Relaxed structures: InGaSe2

Biaxial strain was applied to a sheet of InGaSe2 in its plane. Positive strain is tensile. Only the atoms relaxed in the strained cells.

A sheet of InGaSe2, relaxed in PBEsol (VASP):
8
Lattice="3.8677 0 0 0 6.7327 0 0 0 18.2591" pbc="T T F"
Se 0 6.632 6.487
Se 1.934 3.541 6.742
In 1.934 1.114 7.77
Ga 0 4.601 7.895
Ga 0 4.601 10.371
In 1.934 1.114 10.496
Se 1.934 3.541 11.524
Se 0 6.632 11.779

A sheet of InGaSe2, +1% biaxial strain in its plane, relaxed in PBEsol (VASP):
8
Lattice="3.9064 0 0 0 6.8001 0 0 0 18.2591" pbc="T T F"
Se 0 6.698 6.51
Se 1.953 3.577 6.757
In 1.953 1.129 7.768
Ga 0 4.643 7.895
Ga 0 4.643 10.371
In 1.953 1.129 10.499
Se 1.953 3.577 11.509
Se 0 6.698 11.757

A sheet of InGaSe2, +2% biaxial strain in its plane, relaxed in PBEsol (VASP):
8
Lattice="3.945 0 0 0 6.8674 0 0 0 18.2591" pbc="T T F"
Se 0 6.764 6.532
Se 1.973 3.613 6.772
In 1.973 1.144 7.766
Ga 0 4.686 7.895
Ga 0 4.686 10.371
In 1.973 1.144 10.501
Se 1.973 3.613 11.494
Se 0 6.764 11.734

A sheet of InGaSe2, +3% biaxial strain in its plane, relaxed in PBEsol (VASP):
8
Lattice="3.9837 0 0 0 6.9347 0 0 0 18.2591" pbc="T T F"
Se 0 6.83 6.555
Se 1.992 3.649 6.787
In 1.992 1.159 7.764
Ga 0 4.727 7.895
Ga 0 4.727 10.371
In 1.992 1.159 10.502
Se 1.992 3.649 11.479
Se 0 6.83 11.711
